Crystal record: BaSeAsPO8 (Cm)

This crystal was built from BaTeP2O8 (C2/m) by replacing Te by Se, then replacing 50% of the P by As in an ordered pattern.

Method
The geometry is from r2SCAN (VASP, 520 eV cutoff) under symmetry constraints. Values from the hybrid HSE06 (VASP) and PBEsol (Quantum ESPRESSO) follow a separate relaxation.

Computing times, on virtual CPUs of a shared Intel Xeon server
Method | k-points | One run
r2SCAN (VASP) | 6×6×3 | not given
PBEsol (Quantum ESPRESSO) | 6×6×3 | 4.3 min on 2 CPUs
r2SCAN+D3(BJ) (GPAW) | 6×6×3 | not given
sX-LDA (VASP) | 3×3×2 | not given
HSE06 (VASP) | 3×3×2 | not given
One run is the wall time to compute the 12-atom cell from scratch, at fixed geometry with those k-points, plus any analysis of its bands, orbitals and charges, which differs between methods. Semilocal runs correct the energies, forces and stresses of sX-LDA (VASP) and HSE06 (VASP) for a coarse k-mesh, and a single run's time leaves them out.

A machine-learned potential finds that this structure, once disturbed, distorts and gains at least 8 meV per atom. The formation energy's elemental references include orthorhombic P. The HSE06 k-mesh is coarse, which can put its gap about 0.05 eV off.

Structure
The crystal is monoclinic (Cm). Its primitive cell in extended XYZ format, in Å:
12
Lattice="4.0658 -2.6946 -0.0381 4.0658 2.6946 -0.0381 -0.6509 0 7.8958" pbc="T T T"
O 1.574 0 4.156
O 5.798 0 3.509
O 1.946 0 7.069
O 5.524 0 0.918
O 3.961 -1.266 2.376
O 3.592 1.386 5.413
O 3.592 -1.386 5.413
O 3.961 1.266 2.376
As 2.582 0 5.53
P 4.881 0 2.288
Se -0.311 0 3.916
Ba 8.109 0 0.004

Stability
At 0 K, r2SCAN finds a vibration that is very soft or unstable.

Properties
Property | r2SCAN | HSE06 | PBEsol
Band gap (eV) | 2.88 | 3.80 | 2.46
Formation energy (eV/atom) | −1.843 | −1.740 | −1.742
Volume per atom (Å³) | 14.41 | 14.60 | 14.45
Harmonic-mean electron mass (m_e) | 0.880 | 0.822 | 0.865

In r2SCAN the gap is indirect; the valence edge is mainly O p; the conduction edge is mainly Se p and O p. The machine-learned potential SevenNet-0 disagrees on the volume per atom, giving 16.02 Å³.